Computed properties of La2MnCo3P4 (P-4m2)

This crystal was modelled from La2MnIr3P4 (P-4m2) by replacing Ir by Co.

PBEsol: plane-wave DFT (our DFT code), gave the structure
HSE06: hybrid DFT (our DFT code), relaxed for itself
r2SCAN+SOC: meta-GGA DFT (VASP), at the PBEsol geometry
SevenNet-0: machine-learned potential, relaxed for itself

Computing times, on virtual CPUs of a shared AMD EPYC server
Method | k-points | One run
PBEsol (our DFT code) | 8×8×3 | 32 s on 1 CPU
r2SCAN (our DFT code) | 8×8×3 | 41 s on 1 CPU
r2SCAN+SOC (VASP) | 8×8×3 | not given
SCAN+rVV10 (VASP) | 8×8×3 | not given
HISS (our DFT code) | 8×8×3 | 1.7 min on 4 CPUs
HSE06 (our DFT code) | 8×8×3 | 1.8 min on 4 CPUs
SevenNet-0 | n/a | under 1 s on 1 CPU
PBEsol+DMFT (w2dynamics) | 10×10×4 | not given
One run is the wall time to compute the 10-atom cell from scratch, at fixed geometry with those k-points, plus any analysis of its bands, orbitals and charges, which differs between methods. DMFT's k-points and times are for primitive cells, which can have fewer atoms, and one run covers its bands and all the iterations of its loop.

The properties listed below are for a state with no moment on Co or Mn. The formation energy's elemental references include antiferromagnetic fcc Mn and orthorhombic P. HSE06 tends to make a metal's bands too wide and its moments too large, so a GGA is often nearer to measurement. The density of states is a broadened average over interpolated bands, and can be 20% or more from the value at the Fermi level itself.

The crystal is tetragonal, P-4m2 (No. 115), with a = 3.975 Å, c = 9.243 Å. Its sites are P 1c (1/2, 1/2, 1/2), 1d (0, 0, 1/2), 2g (1/2, 0, 0.124); Mn 1a (0, 0, 0); La 2g (0, 1/2, 0.258); Co 1b (1/2, 1/2, 0), 2g (1/2, 0, 0.389).

Formation energy (eV/atom): PBEsol gives −1.035, HSE06 gives −0.684, SevenNet-0 gives −0.952
Volume per atom (Å³): PBEsol gives 14.61, HSE06 gives 14.84, SevenNet-0 gives 15.14
Bulk modulus (GPa): PBEsol gives 159, HSE06 gives 145, SevenNet-0 gives 131
Density of states at E_F (states/eV per atom): PBEsol gives 0.56, HSE06 gives 0.29, r2SCAN+SOC gives 0.49
Shear modulus (GPa): PBEsol gives 94, HSE06 gives 88, SevenNet-0 gives 52
Debye temperature from elasticity (K): PBEsol gives 487, HSE06 gives 474, SevenNet-0 gives 369
Highest phonon at Γ (cm⁻¹): PBEsol gives 380, HSE06 gives 388, SevenNet-0 gives 311

It has no band gap in PBEsol. It has none in HISS or HSE06 either. Dynamical mean-field theory (PBEsol+DMFT in w2dynamics; U = 7.3 eV and J = 0.88 eV on Co d; U = 6 eV and J = 0.76 eV on Mn d; a static U of 2 eV on P p; no 4f states) describes the paramagnet at 600 K. Such results depend on U and J, and some true Mott insulators stay metals. The paramagnet is a Fermi liquid. It has a mass enhancement of 1.5 and unscreened d moments of up to 0.9 μB.

At 0 K, PBEsol finds no imaginary vibration at the zone centre.